Crystal record: GaAl3As3Sb (Cm)

The starting structure is that of AlAs (F-43m), with 1/4 of the As replaced by Sb and 1/4 of the Al replaced by Ga in one ordered arrangement.

Method
LDA: plane-wave DFT (VASP), gave the structure
PBE0@PBE: hybrid DFT (GPAW), at the LDA geometry
PET-OMAD-S: machine-learned potential, relaxed for itself

Computing times, on virtual CPUs of a shared server
Method | k-points | One run
LDA (VASP) | 7×7×4 | not given
PBE0@PBE (GPAW) | 4×4×2 | 2.6 min on 2 CPUs
PET-OMAD-S | n/a | under 1 s on 1 CPU
One run is the wall time to compute the 8-atom cell from scratch, at fixed geometry with those k-points, plus any analysis of its bands, orbitals and charges, which differs between methods.

Structure
The crystal is monoclinic (Cm). Its primitive cell in fractional coordinates:
a, b, c = 7.044, 7.044, 7.046 Å; α, β, γ = 99.67°, 99.67°, 33.59°
Al 0.0026 0.0026 0.9853
Al 0.739 0.739 0.2473
Al 0.2524 0.2524 0.749
Ga 0.5054 0.5054 0.5174
As 0.4378 0.4378 0.8136
As 0.1866 0.1866 0.0559
As 0.6891 0.6891 0.5681
Sb 0.9371 0.9371 0.3134

Ga has 2 As at 2.42 to 2.44 and 2 Sb at 2.57 Å.

Properties
Property | LDA | PBE0@PBE | PET-OMAD-S
Band gap (eV) | 0.84 | 2.17 | n/a
Formation energy (eV/atom) | −0.343 | n/a | −0.320
Volume per atom (Å³) | 23.80 | n/a | 24.24
Bulk modulus (GPa) | 70 | n/a | 62
Harmonic-mean electron mass (m_e) | 0.276 | n/a | n/a
Harmonic-mean hole mass (m_e) | 0.18 | n/a | n/a
Shear modulus (GPa) | 39 | n/a | 34
Highest TO phonon at Γ (cm⁻¹) | 360 | n/a | 351

In LDA the gap is indirect; the valence edge is mainly Sb p and As p.

Stability
At 0 K, LDA finds no imaginary vibration at the zone centre.